Relaxed structures: MgTa2O6

A uniaxial stress strained MgTa2O6 along [110]. Positive strain is tensile. The atoms and the rest of the lattice relaxed, so that the only stress is the imposed one.

MgTa2O6 (P42/mnm), relaxed in r2SCAN+SOC:
{"group": "P4_2/mnm", "cell": {"a": 4.723, "c": 9.188}, "sites": [["Mg", "2a", 0, 0, 0], ["O", "4f", 0.1894, 0.8106, 0.5], ["O", "8j", 0.2023, 0.7977, 0.1757], ["Ta", "4e", 0, 0, 0.3322]]}

MgTa2O6 (P42/mnm), -3% uniaxial strain along [110], relaxed in HSE06:
{"group": "Cmmm", "cell": {"a": 6.479, "b": 6.668, "c": 9.283}, "sites": [["Mg", "2a", 0, 0, 0], ["Mg", "2c", 0, 0.5, 0.5], ["O", "4g", 0.1918, 0.5, 0], ["O", "4j", 0, 0.1882, 0.5], ["O", "8n", 0, 0.2031, 0.1771], ["O", "8o", 0.1994, 0.5, 0.3256], ["Ta", "4k", 0, 0, 0.3336], ["Ta", "4l", 0, 0.5, 0.1668]]}

MgTa2O6 (P42/mnm), -3% uniaxial strain along [110], relaxed in PBEsol:
{"group": "Cmmm", "cell": {"a": 6.484, "b": 6.672, "c": 9.277}, "sites": [["Mg", "2a", 0, 0, 0], ["Mg", "2c", 0, 0.5, 0.5], ["O", "4g", 0.1928, 0.5, 0], ["O", "4j", 0, 0.1894, 0.5], ["O", "8n", 0, 0.2031, 0.1769], ["O", "8o", 0.1994, 0.5, 0.3259], ["Ta", "4k", 0, 0, 0.3337], ["Ta", "4l", 0, 0.5, 0.1666]]}

MgTa2O6 (P42/mnm), -3% uniaxial strain along [110], relaxed in r2SCAN:
{"group": "Cmmm", "cell": {"a": 6.48, "b": 6.67, "c": 9.289}, "sites": [["Mg", "2a", 0, 0, 0], ["Mg", "2c", 0, 0.5, 0.5], ["O", "4g", 0.1927, 0.5, 0], ["O", "4j", 0, 0.1893, 0.5], ["O", "8n", 0, 0.2028, 0.1765], ["O", "8o", 0.1992, 0.5, 0.3261], ["Ta", "4k", 0, 0, 0.3336], ["Ta", "4l", 0, 0.5, 0.1667]]}

MgTa2O6 (P42/mnm), -3% uniaxial strain along [110], relaxed in r2SCAN+SOC:
{"group": "Cmmm", "cell": {"a": 6.479, "b": 6.667, "c": 9.287}, "sites": [["Mg", "2a", 0, 0, 0], ["Mg", "2c", 0, 0.5, 0.5], ["O", "4g", 0.1926, 0.5, 0], ["O", "4j", 0, 0.1893, 0.5], ["O", "8n", 0, 0.2029, 0.1765], ["O", "8o", 0.1993, 0.5, 0.326], ["Ta", "4k", 0, 0, 0.3336], ["Ta", "4l", 0, 0.5, 0.1667]]}

MgTa2O6 (P42/mnm), -1.5% uniaxial strain along [110], relaxed in HSE06:
{"group": "Cmmm", "cell": {"a": 6.579, "b": 6.674, "c": 9.231}, "sites": [["Mg", "2a", 0, 0, 0], ["Mg", "2c", 0, 0.5, 0.5], ["O", "4g", 0.1902, 0.5, 0], ["O", "4j", 0, 0.1882, 0.5], ["O", "8n", 0, 0.2028, 0.1766], ["O", "8o", 0.201, 0.5, 0.3247], ["Ta", "4k", 0, 0, 0.3328], ["Ta", "4l", 0, 0.5, 0.1674]]}

MgTa2O6 (P42/mnm), -1.5% uniaxial strain along [110], relaxed in PBEsol:
{"group": "Cmmm", "cell": {"a": 6.584, "b": 6.679, "c": 9.223}, "sites": [["Mg", "2a", 0, 0, 0], ["Mg", "2c", 0, 0.5, 0.5], ["O", "4g", 0.1913, 0.5, 0], ["O", "4j", 0, 0.1894, 0.5], ["O", "8n", 0, 0.2029, 0.1764], ["O", "8o", 0.2011, 0.5, 0.325], ["Ta", "4k", 0, 0, 0.3329], ["Ta", "4l", 0, 0.5, 0.1672]]}

MgTa2O6 (P42/mnm), -1.5% uniaxial strain along [110], relaxed in r2SCAN:
{"group": "Cmmm", "cell": {"a": 6.581, "b": 6.676, "c": 9.237}, "sites": [["Mg", "2a", 0, 0, 0], ["Mg", "2c", 0, 0.5, 0.5], ["O", "4g", 0.1912, 0.5, 0], ["O", "4j", 0, 0.1893, 0.5], ["O", "8n", 0, 0.2026, 0.1761], ["O", "8o", 0.2008, 0.5, 0.3253], ["Ta", "4k", 0, 0, 0.3328], ["Ta", "4l", 0, 0.5, 0.1673]]}

MgTa2O6 (P42/mnm), -1.5% uniaxial strain along [110], relaxed in r2SCAN+SOC:
{"group": "Cmmm", "cell": {"a": 6.579, "b": 6.674, "c": 9.234}, "sites": [["Mg", "2a", 0, 0, 0], ["Mg", "2c", 0, 0.5, 0.5], ["O", "4g", 0.1911, 0.5, 0], ["O", "4j", 0, 0.1893, 0.5], ["O", "8n", 0, 0.2026, 0.1761], ["O", "8o", 0.2009, 0.5, 0.3252], ["Ta", "4k", 0, 0, 0.3328], ["Ta", "4l", 0, 0.5, 0.1673]]}

MgTa2O6 (P42/mnm), +1.5% uniaxial strain along [110], relaxed in HSE06:
{"group": "Cmmm", "cell": {"a": 6.684, "b": 6.779, "c": 9.145}, "sites": [["Mg", "2a", 0, 0, 0], ["Mg", "2c", 0, 0.5, 0.5], ["O", "4h", 0.1883, 0, 0.5], ["O", "4i", 0, 0.3139, 0], ["O", "8n", 0, 0.2962, 0.3228], ["O", "8o", 0.2021, 0, 0.1758], ["Ta", "4k", 0, 0, 0.3314], ["Ta", "4l", 0, 0.5, 0.1685]]}

MgTa2O6 (P42/mnm), +1.5% uniaxial strain along [110], relaxed in PBEsol:
{"group": "Cmmm", "cell": {"a": 6.689, "b": 6.785, "c": 9.135}, "sites": [["Mg", "2a", 0, 0, 0], ["Mg", "2c", 0, 0.5, 0.5], ["O", "4h", 0.1896, 0, 0.5], ["O", "4i", 0, 0.3125, 0], ["O", "8n", 0, 0.2959, 0.323], ["O", "8o", 0.2023, 0, 0.1755], ["Ta", "4k", 0, 0, 0.3316], ["Ta", "4l", 0, 0.5, 0.1684]]}

MgTa2O6 (P42/mnm), +1.5% uniaxial strain along [110], relaxed in r2SCAN:
{"group": "Cmmm", "cell": {"a": 6.685, "b": 6.781, "c": 9.15}, "sites": [["Mg", "2a", 0, 0, 0], ["Mg", "2c", 0, 0.5, 0.5], ["O", "4h", 0.1894, 0, 0.5], ["O", "4i", 0, 0.3127, 0], ["O", "8n", 0, 0.2963, 0.3234], ["O", "8o", 0.202, 0, 0.1752], ["Ta", "4k", 0, 0, 0.3315], ["Ta", "4l", 0, 0.5, 0.1684]]}

MgTa2O6 (P42/mnm), +1.5% uniaxial strain along [110], relaxed in r2SCAN+SOC:
{"group": "Cmmm", "cell": {"a": 6.683, "b": 6.779, "c": 9.148}, "sites": [["Mg", "2a", 0, 0, 0], ["Mg", "2c", 0, 0.5, 0.5], ["O", "4h", 0.1894, 0, 0.5], ["O", "4i", 0, 0.3127, 0], ["O", "8n", 0, 0.2963, 0.3234], ["O", "8o", 0.202, 0, 0.1753], ["Ta", "4k", 0, 0, 0.3315], ["Ta", "4l", 0, 0.5, 0.1684]]}

MgTa2O6 (P42/mnm), +3% uniaxial strain along [110], relaxed in HSE06:
{"group": "Cmmm", "cell": {"a": 6.688, "b": 6.88, "c": 9.11}, "sites": [["Mg", "2a", 0, 0, 0], ["Mg", "2c", 0, 0.5, 0.5], ["O", "4h", 0.1884, 0, 0.5], ["O", "4i", 0, 0.3163, 0], ["O", "8n", 0, 0.2951, 0.3217], ["O", "8o", 0.2017, 0, 0.1755], ["Ta", "4k", 0, 0, 0.3308], ["Ta", "4l", 0, 0.5, 0.169]]}

MgTa2O6 (P42/mnm), +3% uniaxial strain along [110], relaxed in PBEsol:
{"group": "Cmmm", "cell": {"a": 6.693, "b": 6.885, "c": 9.099}, "sites": [["Mg", "2a", 0, 0, 0], ["Mg", "2c", 0, 0.5, 0.5], ["O", "4h", 0.1896, 0, 0.5], ["O", "4i", 0, 0.3149, 0], ["O", "8n", 0, 0.2947, 0.3219], ["O", "8o", 0.202, 0, 0.1752], ["Ta", "4k", 0, 0, 0.331], ["Ta", "4l", 0, 0.5, 0.1689]]}

MgTa2O6 (P42/mnm), +3% uniaxial strain along [110], relaxed in r2SCAN:
{"group": "Cmmm", "cell": {"a": 6.689, "b": 6.881, "c": 9.115}, "sites": [["Mg", "2a", 0, 0, 0], ["Mg", "2c", 0, 0.5, 0.5], ["O", "4h", 0.1895, 0, 0.5], ["O", "4i", 0, 0.315, 0], ["O", "8n", 0, 0.2952, 0.3224], ["O", "8o", 0.2016, 0, 0.1749], ["Ta", "4k", 0, 0, 0.3309], ["Ta", "4l", 0, 0.5, 0.1689]]}

MgTa2O6 (P42/mnm), +3% uniaxial strain along [110], relaxed in r2SCAN+SOC:
{"group": "Cmmm", "cell": {"a": 6.687, "b": 6.879, "c": 9.112}, "sites": [["Mg", "2a", 0, 0, 0], ["Mg", "2c", 0, 0.5, 0.5], ["O", "4h", 0.1894, 0, 0.5], ["O", "4i", 0, 0.315, 0], ["O", "8n", 0, 0.2952, 0.3223], ["O", "8o", 0.2016, 0, 0.1749], ["Ta", "4k", 0, 0, 0.3309], ["Ta", "4l", 0, 0.5, 0.169]]}

MgTa2O6 (P42/mnm), +3% uniaxial strain along [110], other dimensions held, relaxed in HSE06:
{"group": "Cmmm", "cell": {"a": 6.679, "b": 6.88, "c": 9.185}, "sites": [["Mg", "2a", 0, 0, 0], ["Mg", "2c", 0, 0.5, 0.5], ["O", "4h", 0.188, 0, 0.5], ["O", "4i", 0, 0.3168, 0], ["O", "8n", 0, 0.295, 0.3209], ["O", "8o", 0.2016, 0, 0.1761], ["Ta", "4k", 0, 0, 0.3311], ["Ta", "4l", 0, 0.5, 0.1686]]}

MgTa2O6 (P42/mnm), +3% uniaxial strain along [110], other dimensions held, relaxed in PBEsol:
{"group": "Cmmm", "cell": {"a": 6.685, "b": 6.885, "c": 9.176}, "sites": [["Mg", "2a", 0, 0, 0], ["Mg", "2c", 0, 0.5, 0.5], ["O", "4h", 0.1893, 0, 0.5], ["O", "4i", 0, 0.3154, 0], ["O", "8n", 0, 0.2947, 0.3211], ["O", "8o", 0.2018, 0, 0.1758], ["Ta", "4k", 0, 0, 0.3313], ["Ta", "4l", 0, 0.5, 0.1685]]}

MgTa2O6 (P42/mnm), +3% uniaxial strain along [110], other dimensions held, relaxed in r2SCAN:
{"group": "Cmmm", "cell": {"a": 6.681, "b": 6.881, "c": 9.191}, "sites": [["Mg", "2a", 0, 0, 0], ["Mg", "2c", 0, 0.5, 0.5], ["O", "4h", 0.1891, 0, 0.5], ["O", "4i", 0, 0.3155, 0], ["O", "8n", 0, 0.2951, 0.3215], ["O", "8o", 0.2015, 0, 0.1756], ["Ta", "4k", 0, 0, 0.3312], ["Ta", "4l", 0, 0.5, 0.1686]]}

MgTa2O6 (P42/mnm), +3% uniaxial strain along [110], other dimensions held, relaxed in r2SCAN+SOC:
{"group": "Cmmm", "cell": {"a": 6.679, "b": 6.879, "c": 9.188}, "sites": [["Mg", "2a", 0, 0, 0], ["Mg", "2c", 0, 0.5, 0.5], ["O", "4h", 0.1891, 0, 0.5], ["O", "4i", 0, 0.3155, 0], ["O", "8n", 0, 0.2952, 0.3215], ["O", "8o", 0.2015, 0, 0.1756], ["Ta", "4k", 0, 0, 0.3312], ["Ta", "4l", 0, 0.5, 0.1686]]}
